Relaxed structures: NbP

Films of NbP with (110) faces were cut to different thicknesses. Each has the bulk's composition, and bare surfaces. The in-plane lattice was held at the bulk's, and all atoms relaxed.

The (110) surface of NbP (I41md), 3.5 Å film, relaxed in PBEsol (VASP):
6
Lattice="4.6936 0 0 -2.3468 5.6415 0 0 0 15.3468" pbc="T T F"
P 3.568 1.789 6.29
Nb 1.256 2.801 6.859
Nb 0 0.105 7.673
P 0 4.842 7.673
Nb 3.437 2.801 8.488
P 1.126 1.789 9.057

The (110) surface of NbP (I41md), 4.7 Å film, relaxed in PBEsol (VASP):
8
Lattice="4.6936 0 0 -2.3468 5.6415 0 0 0 16.5202" pbc="T T F"
P 3.664 1.972 6.372
Nb 1.31 2.694 7.005
P -0.18 4.688 7.23
Nb 4.593 0.064 7.727
Nb 3.42 2.885 8.793
P 0.994 1.867 9.29
Nb 0.137 5.515 9.516
P 2.491 4.793 10.148

The (110) surface of NbP (I41md), 5.9 Å film, relaxed in PBEsol (VASP):
10
Lattice="4.6936 0 0 -2.3468 5.6415 0 0 0 17.6935" pbc="T T F"
P 3.512 1.82 6.463
Nb 1.149 2.782 6.647
P -0.035 4.765 7.5
Nb 4.663 0.026 7.829
P 1.173 1.92 8.847
Nb -1.173 2.841 8.847
Nb 2.377 0.026 9.865
P 2.382 4.765 10.193
Nb 1.198 2.782 11.047
P 3.528 1.82 11.23

The (110) surface of NbP (I41md), 7.0 Å film, relaxed in PBEsol (VASP):
12
Lattice="4.6936 0 0 -2.3468 5.6415 0 0 0 18.8669" pbc="T T F"
P 3.524 1.864 6.449
Nb 1.172 2.768 6.685
P 0.004 4.769 7.538
Nb 0.003 0.035 7.731
P 1.152 1.88 8.889
Nb -1.162 2.811 8.861
P 2.326 4.701 9.978
Nb 0.012 5.632 10.006
Nb 1.177 2.856 11.136
P 3.524 1.949 11.329
Nb 2.346 5.588 12.182
P 0.004 4.684 12.417
